Crystal record: Ti4AgInN2 (P-6m2)

Ti4AgInN2 was modelled from Ti4AuInN2 (P-6m2) by replacing Au by Ag.

Structure relaxed by r2SCAN in our DFT code. Relaxed separately: PBEsol (our DFT code).

Computing times, on virtual CPUs of a shared AMD EPYC server
Method | k-points | One run
r2SCAN (our DFT code) | 14×14×3 | 55 s on 1 CPU
PBEsol (our DFT code) | 14×14×3 | 32 s on 1 CPU
r2SCAN+SOC (VASP) | 14×14×3 | not given
MGGAC (VASP) | 14×14×3 | not given
HSE06 (our DFT code) | 11×11×3 | 43 s on 6 CPUs
HSEsol (our DFT code) | 11×11×3 | 41 s on 6 CPUs
One run is the wall time to compute the 8-atom cell from scratch, at fixed geometry with those k-points, plus any analysis of its bands, orbitals and charges, which differs between methods.

The resistivity is only the part that phonons cause in a perfect, ordered crystal, by the Boltzmann equation with harmonic phonons and no thermal expansion. In tests, half of 74 compounds measured 1.1 to 2 times r2SCAN's value, or 1.2 to 2.1 times PBEsol's, in part from their defects. A quarter measured more, carbides often several times as much, and a few about a third less than was computed. The mean over directions is the inverse of the mean conductivity, and is near a polycrystal's value.

data_Ti4AgInN2
_symmetry_space_group_name_H-M 'P-6m2'
_symmetry_Int_Tables_number 187
_cell_length_a 3.039
_cell_length_b 3.039
_cell_length_c 13.931
_cell_angle_alpha 90
_cell_angle_beta 90
_cell_angle_gamma 120
loop_
_atom_site_label
_atom_site_fract_x
_atom_site_fract_y
_atom_site_fract_z
N1 0.3333 0.6667 0.2474
Ti1 0.6667 0.3333 0.3278
Ti2 0 0 0.1674
In1 0 0 0.5
Ag1 0.6667 0.3333 0

Formation energy (eV/atom): r2SCAN gives −1.119, PBEsol gives −1.133
Volume per atom (Å³): r2SCAN gives 13.93, PBEsol gives 13.61
Resistivity from phonons at 300 K (mean over directions), in μΩ cm: r2SCAN gives 49.7, PBEsol gives 44.7
Bulk modulus (GPa): PBEsol gives 152

It has no band gap in r2SCAN, and the states at the Fermi level are mainly Ti d. It has none in HSE06 or HSEsol either.

At 0 K, r2SCAN finds no imaginary vibration in a supercell of 400 atoms.